Relaxed structures: YCd2

In YCd2, every Y atom was replaced by Sc, La or Lu. Each began in the structure of YCd2, and the atoms and the lattice relaxed within its symmetry.

YCd2 (P6/mmm), relaxed in PBEsol (our DFT code):
{"group": "P6/mmm", "cell": {"a": 4.848, "c": 3.448}, "sites": [["Cd", "2d", "1/3", "2/3", 0.5], ["Y", "1a", 0, 0, 0]]}

YCd2 (P6/mmm), relaxed in BEEF-vdW (VASP):
{"group": "P6/mmm", "cell": {"a": 5.003, "c": 3.497}, "sites": [["Cd", "2d", "1/3", "2/3", 0.5], ["Y", "1a", 0, 0, 0]]}

ScCd2 (P6/mmm), relaxed in BEEF-vdW (VASP):
{"group": "P6/mmm", "cell": {"a": 4.937, "c": 3.222}, "sites": [["Cd", "2d", "1/3", "2/3", 0.5], ["Sc", "1a", 0, 0, 0]]}

ScCd2 (P6/mmm), relaxed in r2SCAN (our DFT code):
{"group": "P6/mmm", "cell": {"a": 4.808, "c": 3.235}, "sites": [["Cd", "2d", "1/3", "2/3", 0.5], ["Sc", "1a", 0, 0, 0]]}

LaCd2 (P6/mmm), relaxed in PBEsol (our DFT code):
{"group": "P6/mmm", "cell": {"a": 5.061, "c": 3.418}, "sites": [["Cd", "2d", "1/3", "2/3", 0.5], ["La", "1a", 0, 0, 0]]}

LaCd2 (P6/mmm), relaxed in BEEF-vdW (VASP):
{"group": "P6/mmm", "cell": {"a": 5.209, "c": 3.551}, "sites": [["Cd", "2d", "1/3", "2/3", 0.5], ["La", "1a", 0, 0, 0]]}

LuCd2 (P6/mmm), relaxed in PBEsol (our DFT code):
{"group": "P6/mmm", "cell": {"a": 4.829, "c": 3.318}, "sites": [["Cd", "2d", "1/3", "2/3", 0.5], ["Lu", "1a", 0, 0, 0]]}

LuCd2 (P6/mmm), relaxed in BEEF-vdW (VASP):
{"group": "P6/mmm", "cell": {"a": 4.998, "c": 3.389}, "sites": [["Cd", "2d", "1/3", "2/3", 0.5], ["Lu", "1a", 0, 0, 0]]}

LuCd2 (P6/mmm), relaxed in r2SCAN (our DFT code):
{"group": "P6/mmm", "cell": {"a": 4.855, "c": 3.396}, "sites": [["Cd", "2d", "1/3", "2/3", 0.5], ["Lu", "1a", 0, 0, 0]]}

ScCd2 (P6/mmm), held on the lattice of YCd2, relaxed in PBEsol (our DFT code):
{"group": "P6/mmm", "cell": {"a": 4.848, "c": 3.448}, "sites": [["Cd", "2d", "1/3", "2/3", 0.5], ["Sc", "1a", 0, 0, 0]]}

ScCd2 (P6/mmm), held on the lattice of YCd2, relaxed in BEEF-vdW (VASP):
{"group": "P6/mmm", "cell": {"a": 5.003, "c": 3.497}, "sites": [["Cd", "2d", "1/3", "2/3", 0.5], ["Sc", "1a", 0, 0, 0]]}

ScCd2 (P6/mmm), held on the lattice of YCd2, relaxed in r2SCAN (our DFT code):
{"group": "P6/mmm", "cell": {"a": 4.886, "c": 3.533}, "sites": [["Cd", "2d", "1/3", "2/3", 0.5], ["Sc", "1a", 0, 0, 0]]}
